Crystal record: PtNiGeSi (Pmn21)

The starting structure is that of NiSi (Pnma), with 1/2 of the Si replaced by Ge and 1/2 of the Ni replaced by Pt in one ordered arrangement.

Method
The DFT code relaxed the cell in PBEsol, with the DFT code's soft PAW datasets, plane waves to 420 eV, Gaussian smearing of 0.1 eV. A copy was also relaxed with the machine-learned potential PET-OMat-S and r2SCAN.

Computing times, on virtual CPUs of a shared Intel Xeon (Granite Rapids) server
Method | k-points | One run
PBEsol | 11×7×6 | 2.7 min on 1 CPU
r2SCAN | 11×7×6 | 1.8 min on 2 CPUs
PET-OMat-S | n/a | under 1 s on 1 CPU
One run is the wall time to compute the 8-atom cell from scratch, at fixed geometry with those k-points, plus any analysis of its bands, orbitals and charges, which differs between methods.

The density of states is a broadened average over interpolated bands, and can be 20% or more from the value at the Fermi level itself. The properties listed below are for a state with no moment on Ni.

Structure
The crystal is orthorhombic, Pmn21 (No. 31), with a = 3.542 Å, b = 5.425 Å, c = 5.873 Å. Its sites are Si 2a (0, 0.934, 0.412); Ni 2a (0, 0.759, 0.810); Ge 2a (0, 0.425, 0.092); Pt 2a (0, 0.243, 0.687).

Stability
At 0 K, PBEsol finds no imaginary vibration at the zone centre.

Properties
Property | PBEsol | PET-OMat-S | r2SCAN
Formation energy (eV/atom) | −0.543 | −0.462 | −0.469
Volume per atom (Å³) | 14.11 | 14.61 | 14.29
Bulk modulus (GPa) | 170 | 147 | n/a
Density of states at E_F (states/eV per atom) | 0.28 | n/a | 0.27
Shear modulus (GPa) | 72 | 51 | n/a
Highest phonon at Γ (cm⁻¹) | 446 | 429 | n/a

It has no band gap in PBEsol.